Relaxed structures: MoW3S8

Sheets with different numbers of (0001) layers were taken from layered MoW3S8, stacked as in the bulk. Each sheet stands free in vacuum, and its atoms and in-plane lattice relaxed.

MoW3S8 (R3m), relaxed in r2SCAN+D3(BJ) (VASP):
{"group": "R3m", "cell": {"a": 6.343, "c": 18.516}, "sites": [["Mo", "3a", 0, 0, 0.0007], ["S", "3a", 0, 0, 0.25], ["S", "3a", 0, 0, 0.418], ["S", "9b", 0.0004, 0.5002, 0.2499], ["S", "9b", 0.0004, 0.5002, 0.4182], ["W", "9b", 0.1673, 0.3345, 0.334]]}

A sheet of MoW3S8 (R3m), 1 layer, relaxed in r2SCAN+D3(BJ) (VASP):
12
Lattice="6.3452 0 0 -3.1726 5.4951 0 0 0 16.1399" pbc="T T F"
S 1.584 0.915 6.51
S 4.761 0.915 6.51
S 0 3.663 6.512
S 3.173 3.666 6.51
W 0 1.825 8.07
Mo 3.173 1.832 8.07
W -1.592 4.582 8.07
W 1.592 4.582 8.07
S 1.584 0.915 9.631
S 4.761 0.915 9.631
S 0 3.663 9.628
S 3.173 3.666 9.631

A sheet of MoW3S8 (R3m), 1 layer, relaxed in PBE+D3(BJ) (VASP):
12
Lattice="6.3158 0 0 -3.1579 5.4697 0 0 0 16.1399" pbc="T T F"
S 1.579 0.912 6.496
S 4.737 0.912 6.496
S 0 3.646 6.497
S 3.158 3.646 6.496
W 0 1.818 8.07
Mo 3.158 1.823 8.07
W -1.584 4.561 8.07
W 1.584 4.561 8.07
S 1.579 0.912 9.644
S 4.737 0.912 9.644
S 0 3.646 9.643
S 3.158 3.646 9.644

A sheet of MoW3S8 (R3m), 2 layers, relaxed in r2SCAN+D3(BJ) (VASP):
24
Lattice="6.344 0 0 -3.172 5.494 0 0 0 22.1626" pbc="T T F"
S 1.584 0.914 6.414
S 4.76 0.914 6.414
S 0 3.663 6.416
S 3.172 3.665 6.414
W 0 1.825 7.974
Mo 3.172 1.831 7.974
W -1.592 4.582 7.974
W 1.592 4.582 7.974
S 1.584 0.914 9.533
S 4.76 0.914 9.533
S 0 3.663 9.53
S 3.172 3.665 9.533
S 0 0 12.632
S 3.172 0.002 12.63
S 1.588 2.746 12.63
S 4.756 2.746 12.63
W 1.592 0.919 14.189
W 4.752 0.919 14.189
Mo 0 3.663 14.189
W 3.172 3.656 14.189
S 0 0 15.747
S 3.172 0.003 15.749
S 1.588 2.746 15.749
S 4.756 2.746 15.749

A sheet of MoW3S8 (R3m), 2 layers, relaxed in PBE+D3(BJ) (VASP):
24
Lattice="6.314 0 0 -3.157 5.4681 0 0 0 22.1626" pbc="T T F"
S 1.578 0.911 6.48
S 4.735 0.911 6.48
S 0 3.645 6.481
S 3.157 3.645 6.48
W 0 1.817 8.054
Mo 3.157 1.823 8.054
W -1.583 4.559 8.054
W 1.583 4.559 8.054
S 1.579 0.911 9.625
S 4.735 0.911 9.625
S 0 3.645 9.624
S 3.157 3.645 9.625
S 0 0 12.538
S 3.157 0 12.538
S -1.578 2.734 12.538
S 1.578 2.734 12.538
W 1.583 0.914 14.109
W 4.731 0.914 14.109
Mo 0 3.645 14.11
W 3.157 3.64 14.109
S 0 0 15.682
S 3.157 0 15.683
S -1.578 2.734 15.683
S 1.578 2.734 15.683
